Relaxed structures: VAu3

Films of VAu3 with (110) faces were cut to different thicknesses. Each has the bulk's composition, and bare surfaces. The in-plane lattice was held at the bulk's, and all atoms relaxed.

VAu3 (P4/nmm), relaxed in PBEsol:
{"group": "P4/nmm", "origin": 2, "cell": {"a": 3.107, "c": 13.336}, "sites": [["Au", "2c", 0.25, 0.25, 0.1654], ["Au", "2c", 0.25, 0.25, 0.4339], ["Au", "2c", 0.25, 0.25, 0.6996], ["V", "2c", 0.25, 0.25, 0.9553]]}

The (110) surface of VAu3 (P4/nmm), 4.4 Å film, relaxed in PBEsol:
16
Lattice="13.3363 0 0 0 4.3944 0 0 0 15.1971" pbc="T T F"
Au 11.112 1.099 6.376
Au 2.225 3.296 6.376
Au 7.537 1.099 6.495
Au 5.799 3.296 6.495
Au 4.013 1.099 6.556
Au 9.324 3.296 6.556
V 0.682 1.099 6.767
V 12.654 3.296 6.767
V 12.654 1.099 8.43
V 0.682 3.296 8.43
Au 9.324 1.099 8.641
Au 4.013 3.296 8.641
Au 5.799 1.099 8.702
Au 7.537 3.296 8.702
Au 2.225 1.099 8.821
Au 11.112 3.296 8.821

The (110) surface of VAu3 (P4/nmm), 4.4 Å film, relaxed in r2SCAN:
16
Lattice="13.5718 0 0 0 4.4182 0 0 0 15.1971" pbc="T T F"
Au 11.321 1.105 6.356
Au 2.251 3.314 6.356
Au 4.082 1.105 6.544
Au 7.668 1.105 6.484
Au 5.903 3.314 6.484
Au 9.49 3.314 6.544
V 0.694 1.105 6.77
V 12.877 3.314 6.77
V 12.877 1.105 8.427
V 0.694 3.314 8.427
Au 5.903 1.105 8.713
Au 9.49 1.105 8.654
Au 4.082 3.314 8.654
Au 7.668 3.314 8.713
Au 2.251 1.105 8.841
Au 11.321 3.314 8.841

The (110) surface of VAu3 (P4/nmm), 6.6 Å film, spin-polarized, relaxed in PBEsol:
24
Lattice="13.3363 0 0 0 4.3944 0 0 0 17.3943" pbc="T T F"
Au 3.988 1.099 6.512
Au 11.184 1.099 6.46
Au 2.153 3.296 6.46
Au 9.349 3.296 6.512
V 0.647 1.099 6.628
Au 7.561 1.099 6.551
Au 5.775 3.296 6.551
V 12.69 3.296 6.628
Au 2.243 1.099 8.697
Au 5.775 1.099 8.697
Au 9.372 1.099 8.697
V 12.749 1.099 8.697
V 0.588 3.296 8.697
Au 3.964 3.296 8.697
Au 7.561 3.296 8.697
Au 11.093 3.296 8.697
V 0.647 1.099 10.766
Au 7.561 1.099 10.844
Au 5.775 3.296 10.844
V 12.69 3.296 10.766
Au 3.988 1.099 10.882
Au 11.184 1.099 10.935
Au 2.153 3.296 10.935
Au 9.349 3.296 10.882

The (110) surface of VAu3 (P4/nmm), 6.6 Å film, spin-polarized, relaxed in r2SCAN (doubtful):
24
Lattice="13.5718 0 0 0 4.4182 0 0 0 17.3943" pbc="T T F"
Au 11.371 1.105 6.434
Au 2.201 3.314 6.434
Au 4.071 1.105 6.494
Au 7.685 1.105 6.518
Au 5.887 3.314 6.518
Au 9.501 3.314 6.494
V 0.688 1.105 6.554
V 12.884 3.314 6.554
Au 2.294 1.105 8.697
Au 5.885 1.105 8.697
Au 9.525 1.105 8.697
V 12.938 1.105 8.697
V 0.634 3.314 8.697
Au 4.047 3.314 8.697
Au 7.687 3.314 8.697
Au 11.278 3.314 8.697
V 0.688 1.105 10.84
V 12.884 3.314 10.84
Au 4.071 1.105 10.901
Au 7.685 1.105 10.876
Au 5.887 3.314 10.876
Au 9.501 3.314 10.901
Au 11.371 1.105 10.961
Au 2.201 3.314 10.961

The (110) surface of VAu3 (P4/nmm), 8.8 Å film, spin-polarized, relaxed in PBEsol:
32
Lattice="13.3363 0 0 0 4.3944 0 0 0 19.5914" pbc="T T F"
Au 3.981 1.099 6.547
Au 7.549 1.099 6.521
Au 11.179 1.099 6.463
Au 2.158 3.296 6.463
Au 5.787 3.296 6.521
Au 9.355 3.296 6.547
V 0.66 1.099 6.618
V 12.677 3.296 6.618
Au 5.785 1.099 8.711
Au 9.332 1.099 8.666
V 12.757 1.099 8.659
V 0.58 3.296 8.659
Au 4.004 3.296 8.666
Au 7.552 3.296 8.711
Au 2.217 1.099 8.755
Au 11.119 3.296 8.755
Au 11.119 1.099 10.836
Au 2.217 3.296 10.836
V 0.58 1.099 10.933
Au 4.004 1.099 10.925
Au 7.552 1.099 10.88
Au 5.785 3.296 10.88
Au 9.332 3.296 10.925
V 12.757 3.296 10.933
Au 9.355 1.099 13.044
V 12.677 1.099 12.973
V 0.66 3.296 12.973
Au 3.981 3.296 13.044
Au 2.158 1.099 13.128
Au 5.787 1.099 13.07
Au 7.549 3.296 13.07
Au 11.179 3.296 13.128

The (110) surface of VAu3 (P4/nmm), 11.0 Å film, relaxed in PBEsol:
40
Lattice="13.3363 0 0 0 4.3944 0 0 0 21.7886" pbc="T T F"
Au 11.197 1.099 6.441
Au 2.139 3.296 6.441
Au 3.944 1.099 6.543
Au 7.575 1.099 6.528
Au 5.761 3.296 6.528
Au 9.393 3.296 6.543
V 0.671 1.099 6.694
V 12.665 3.296 6.694
V 12.728 1.099 8.631
V 0.609 3.296 8.631
Au 5.789 1.099 8.67
Au 9.347 1.099 8.688
Au 3.989 3.296 8.688
Au 7.547 3.296 8.67
Au 2.227 1.099 8.796
Au 11.109 3.296 8.796
V 0.564 1.099 10.894
Au 4.077 1.099 10.894
Au 7.528 1.099 10.894
Au 11.127 1.099 10.894
Au 2.209 3.296 10.894
Au 5.808 3.296 10.894
Au 9.26 3.296 10.894
V 12.772 3.296 10.894
Au 2.227 1.099 12.993
Au 11.109 3.296 12.993
Au 5.789 1.099 13.118
Au 9.347 1.099 13.1
Au 3.989 3.296 13.1
Au 7.547 3.296 13.118
V 12.728 1.099 13.158
V 0.609 3.296 13.158
V 0.671 1.099 15.094
V 12.665 3.296 15.094
Au 3.944 1.099 15.246
Au 9.393 3.296 15.246
Au 7.575 1.099 15.261
Au 11.197 1.099 15.348
Au 2.139 3.296 15.348
Au 5.761 3.296 15.261

The (110) surface of VAu3 (P4/nmm), 11.0 Å film, relaxed in r2SCAN:
40
Lattice="13.5718 0 0 0 4.4182 0 0 0 21.7886" pbc="T T F"
Au 11.412 1.105 6.4
Au 2.16 3.314 6.4
Au 3.996 1.105 6.517
Au 7.712 1.105 6.506
Au 5.859 3.314 6.506
Au 9.576 3.314 6.517
V 0.681 1.105 6.69
V 12.891 3.314 6.69
V 12.951 1.105 8.605
V 0.621 3.314 8.605
Au 5.889 1.105 8.651
Au 9.522 1.105 8.676
Au 4.05 3.314 8.676
Au 7.682 3.314 8.651
Au 2.257 1.105 8.799
Au 11.315 3.314 8.799
V 0.564 1.105 10.894
Au 4.154 1.105 10.894
Au 7.659 1.105 10.894
Au 11.337 1.105 10.894
Au 2.234 3.314 10.894
Au 5.913 3.314 10.894
Au 9.418 3.314 10.894
V 13.008 3.314 10.894
Au 2.257 1.105 12.989
Au 11.315 3.314 12.989
Au 5.889 1.105 13.138
Au 9.522 1.105 13.112
Au 4.05 3.314 13.112
Au 7.682 3.314 13.138
V 12.951 1.105 13.184
V 0.621 3.314 13.184
V 0.681 1.105 15.099
V 12.891 3.314 15.099
Au 3.996 1.105 15.271
Au 7.712 1.105 15.282
Au 5.859 3.314 15.282
Au 9.576 3.314 15.271
Au 11.412 1.105 15.389
Au 2.16 3.314 15.389
